Relaxed structures: In2Ga2PSb3

In In2Ga2PSb3, one Ga atom in 8 (next to 4 Sb) was replaced by Si or Ge. All runs used one cell of 32 atoms, in which the atoms and the lattice relaxed.

In2Ga2PSb3 (Amm2), relaxed in HSE06:
{"group": "Amm2", "cell": {"a": 4.347, "b": 8.758, "c": 12.427}, "sites": [["Ga", "2a", 0, 0, 0.4888], ["Ga", "2a", 0, 0, 0], ["In", "4e", 0.5, 0.2345, 0.2569], ["P", "2b", 0.5, 0, 0.384], ["Sb", "2b", 0.5, 0, 0.8812], ["Sb", "4d", 0, 0.25, 0.6161]]}

Si substituting for Ga (next to 4 Sb) in In2Ga2PSb3 (Amm2), 1 in 8, relaxed in r2SCAN:
{"group": "Imm2", "cell": {"a": 8.757, "b": 17.502, "c": 12.383}, "sites": [["Ga", "2a", 0, 0, 0.4857], ["Ga", "2b", 0, 0.5, 0.4809], ["Ga", "2b", 0, 0.5, 0.9998], ["Ga", "4d", 0, 0.2494, 0.4858], ["Ga", "4d", 0, 0.2516, 0.0033], ["In", "8e", 0.2306, 0.126, 0.2565], ["In", "8e", 0.2321, 0.3764, 0.2572], ["P", "4d", 0, 0.1248, 0.3859], ["P", "4d", 0, 0.3743, 0.3853], ["Sb", "4c", 0.2486, 0, 0.1148], ["Sb", "4c", 0.2487, 0, 0.6152], ["Sb", "4d", 0, 0.1235, 0.8848], ["Sb", "4d", 0, 0.3753, 0.8793], ["Sb", "8e", 0.2471, 0.2489, 0.6172], ["Si", "2a", 0, 0, 0.0016]]}

Si substituting for Ga (next to 4 Sb) in In2Ga2PSb3 (Amm2), 1 in 8, relaxed in PBEsol:
{"group": "Imm2", "cell": {"a": 8.736, "b": 17.379, "c": 12.319}, "sites": [["Ga", "2a", 0, 0, 0.4861], ["Ga", "2b", 0, 0.5, 0.4818], ["Ga", "2b", 0, 0.5, 0.9996], ["Ga", "4d", 0, 0.2495, 0.4863], ["Ga", "4d", 0, 0.2518, 0.0032], ["In", "8e", 0.2301, 0.126, 0.2565], ["In", "8e", 0.232, 0.3766, 0.2577], ["P", "4d", 0, 0.1248, 0.3859], ["P", "4d", 0, 0.3743, 0.3855], ["Sb", "4c", 0.2487, 0, 0.6149], ["Sb", "4c", 0.249, 0, 0.1146], ["Sb", "4d", 0, 0.1237, 0.8844], ["Sb", "4d", 0, 0.3754, 0.8783], ["Sb", "8e", 0.2471, 0.2487, 0.617], ["Si", "2a", 0, 0, 0.0016]]}

Si substituting for Ga (next to 4 Sb) in In2Ga2PSb3 (Amm2), 1 in 8, relaxed in HSE06:
{"group": "Imm2", "cell": {"a": 8.726, "b": 17.539, "c": 12.374}, "sites": [["Ga", "2a", 0, 0, 0.4843], ["Ga", "2b", 0, 0.5, 0.0003], ["Ga", "2b", 0, 0.5, 0.4785], ["Ga", "4d", 0, 0.249, 0.4844], ["Ga", "4d", 0, 0.2515, 0.0039], ["In", "8e", 0.2306, 0.1261, 0.2562], ["In", "8e", 0.2319, 0.3765, 0.2571], ["P", "4d", 0, 0.1246, 0.3856], ["P", "4d", 0, 0.3741, 0.3856], ["Sb", "4c", 0.248, 0, 0.6159], ["Sb", "4c", 0.2485, 0, 0.1151], ["Sb", "4d", 0, 0.1231, 0.8852], ["Sb", "4d", 0, 0.3753, 0.8794], ["Sb", "8e", 0.2463, 0.2489, 0.6179], ["Si", "2a", 0, 0, 0.0015]]}

Ge substituting for Ga (next to 4 Sb) in In2Ga2PSb3 (Amm2), 1 in 8, relaxed in r2SCAN:
{"group": "Imm2", "cell": {"a": 8.781, "b": 17.495, "c": 12.409}, "sites": [["Ga", "2a", 0, 0, 0.4861], ["Ga", "2b", 0, 0.5, 0.0002], ["Ga", "2b", 0, 0.5, 0.4821], ["Ga", "4d", 0, 0.2496, 0.4865], ["Ga", "4d", 0, 0.2513, 0.003], ["Ge", "2a", 0, 0, 0.0018], ["In", "8e", 0.2315, 0.3761, 0.2565], ["In", "8e", 0.2319, 0.1263, 0.2573], ["P", "4d", 0, 0.1249, 0.3853], ["P", "4d", 0, 0.3746, 0.3851], ["Sb", "4c", 0.2457, 0.5, 0.6171], ["Sb", "4c", 0.2488, 0, 0.6151], ["Sb", "4d", 0, 0.1258, 0.8814], ["Sb", "4d", 0, 0.3752, 0.8805], ["Sb", "8e", 0.2478, 0.2493, 0.6167]]}

Ge substituting for Ga (next to 4 Sb) in In2Ga2PSb3 (Amm2), 1 in 8, relaxed in PBEsol:
{"group": "Imm2", "cell": {"a": 8.746, "b": 17.411, "c": 12.337}, "sites": [["Ga", "2a", 0, 0, 0.4857], ["Ga", "2b", 0, 0.5, 0.0002], ["Ga", "2b", 0, 0.5, 0.4818], ["Ga", "4d", 0, 0.2495, 0.4862], ["Ga", "4d", 0, 0.2515, 0.0031], ["Ge", "2a", 0, 0, 0.0018], ["In", "8e", 0.2312, 0.3763, 0.2568], ["In", "8e", 0.2315, 0.1264, 0.2573], ["P", "4d", 0, 0.1249, 0.3855], ["P", "4d", 0, 0.3746, 0.3855], ["Sb", "4c", 0.2452, 0.5, 0.6173], ["Sb", "4c", 0.2484, 0, 0.615], ["Sb", "4d", 0, 0.1261, 0.8812], ["Sb", "4d", 0, 0.3753, 0.8799], ["Sb", "8e", 0.2473, 0.2491, 0.6167]]}

Ge substituting for Ga (next to 4 Sb) in In2Ga2PSb3 (Amm2), 1 in 8, relaxed in HSE06:
{"group": "Imm2", "cell": {"a": 8.756, "b": 17.535, "c": 12.403}, "sites": [["Ga", "2a", 0, 0, 0.4852], ["Ga", "2b", 0, 0.5, 0.0004], ["Ga", "2b", 0, 0.5, 0.4805], ["Ga", "4d", 0, 0.2494, 0.4854], ["Ga", "4d", 0, 0.2513, 0.0034], ["Ge", "2a", 0, 0, 0.0016], ["In", "8e", 0.2314, 0.3761, 0.2563], ["In", "8e", 0.2318, 0.1263, 0.2571], ["P", "4d", 0, 0.1248, 0.3853], ["P", "4d", 0, 0.3745, 0.385], ["Sb", "4c", 0.2462, 0.5, 0.6176], ["Sb", "4c", 0.2484, 0, 0.6157], ["Sb", "4d", 0, 0.1255, 0.8818], ["Sb", "4d", 0, 0.3752, 0.8805], ["Sb", "8e", 0.2472, 0.2493, 0.6174]]}
